Relaxed structures: Cd5HgS4Te2

One point defect at a time was put into Cd5HgS4Te2: Te vacancy (next to 3 Cd and 1 Hg); Cd interstitial. The perfect cell has 24 atoms. Its lattice was held, and the atoms relaxed.

Cd5HgS4Te2 (P1), relaxed in PBEsol:
24
Lattice="0.0013 -8.5408 0.0005 2.4859 4.2705 -7.0073 8.6401 2.1335 6.9848" pbc="T T T"
S 2.854 -2.135 -5.533
S 2.853 2.136 -5.533
Cd 1.303 -2.135 -3.474
Cd 1.303 2.135 -3.474
Te 5.745 -0.001 -3.208
Te 5.744 4.269 -3.209
S 1.667 -4.27 -2.052
S 1.666 0 -2.052
Cd 4.013 -4.271 -1.035
Cd 4.013 -0.001 -1.035
Te 8.658 -2.136 -0.836
Te 8.657 2.134 -0.836
Hg 0.146 -4.27 0.042
Hg 0.146 0.001 0.042
S 4.481 -2.136 0.302
S 4.481 2.135 0.302
Cd 6.843 -2.137 1.29
Cd 6.842 2.134 1.29
Cd 2.765 -6.407 2.144
Cd 2.764 -2.137 2.143
S 7.525 -4.272 2.546
S 7.524 -0.001 2.546
Cd 5.942 -4.271 4.461
Cd 5.941 -0.001 4.46

A neutral Te vacancy (next to 3 Cd and 1 Hg) in Cd5HgS4Te2 (P1), 24-atom cell, relaxed in PBEsol:
23
Lattice="0.0013 -8.5408 0.0005 2.4859 4.2705 -7.0073 8.6401 2.1335 6.9848" pbc="T T T"
Hg 2.669 -0.001 -6.656
S 2.798 -2.358 -5.746
S 2.926 2.263 -5.624
Cd 5.281 2.152 -4.738
Cd 1.424 -2.197 -3.562
Cd 1.464 2.149 -3.532
Te 5.852 -0.127 -3.18
Te 5.993 4.325 -3.079
S 1.667 -0.033 -2.18
S 1.675 -4.28 -2.047
Cd 4.02 -4.281 -1.076
Cd 3.968 -0.013 -1.076
Te 8.759 2.177 -0.892
S 4.49 -2.137 0.342
S 4.46 2.112 0.282
Cd 6.853 2.144 1.178
Cd 6.536 -2.116 1.791
Cd 2.684 -6.538 2.111
S 7.542 -4.293 2.568
S 7.535 0.051 2.576
Cd 6.085 -4.516 4.647
Cd 6.232 0.424 4.753
Hg 7.918 -6.275 6.235

A neutral Te vacancy (next to 3 Cd and 1 Hg) in Cd5HgS4Te2 (P1), 24-atom cell, relaxed in r2SCAN:
23
Lattice="0.0009 -8.6451 0.0001 2.5113 4.3224 -7.0621 8.7165 2.1603 7.0357" pbc="T T T"
Hg 2.777 -0.012 -6.189
S 2.886 -2.386 -5.725
S 2.969 2.332 -5.64
Cd 1.474 -2.255 -3.552
Cd 1.482 2.241 -3.524
Te 5.898 -0.084 -3.189
Te 6.005 4.377 -3.089
S 1.68 -0.014 -2.248
S 1.666 -4.319 -2.055
Cd 3.994 -4.331 -1.076
Cd 3.956 0.002 -1.084
Te 8.976 2.165 -0.766
S 4.515 -2.152 0.319
S 4.498 2.144 0.276
Cd 6.906 2.169 1.155
Cd 6.643 -2.147 1.666
Cd 2.766 -6.583 2.161
Cd 2.839 -2.117 2.292
S 7.612 -4.323 2.529
S 7.625 0.018 2.525
Cd 6.114 -4.359 4.596
Cd 6.232 0.112 4.661
Hg 7.805 -6.425 5.948

A neutral Cd interstitial in Cd5HgS4Te2 (P1), 24-atom cell, relaxed in PBEsol:
25
Lattice="0.0013 -8.5408 0.0005 2.4859 4.2705 -7.0073 8.6401 2.1335 6.9848" pbc="T T T"
S 3.474 -2.038 -5.7
S 3.003 2.223 -5.593
Cd 1.43 2.205 -3.591
Cd 2.204 -1.977 -3.455
Te 5.92 0.072 -3.273
Te 5.698 4.377 -3.106
S 1.567 -4.17 -2.214
S 1.903 0.151 -2.091
Cd 3.792 -4.181 -1.143
Cd 4.23 0.098 -1.057
Te 8.841 -2.081 -0.827
Te 8.928 2.181 -0.834
Hg 0.363 0.125 0.023
S 4.652 2.338 0.013
Cd 0.416 -4.19 0.076
S 4.376 -2.126 0.158
Cd 6.741 -2.238 1.078
Cd 6.92 2.367 1.08
Hg 8.698 0.048 2.017
S 6.108 0.08 2.021
Cd 3.355 -6.409 2.093
Cd 2.903 -1.987 2.185
S 7.609 -4.188 2.485
Cd 6.078 -4.21 4.461
Cd 5.938 0.027 4.506
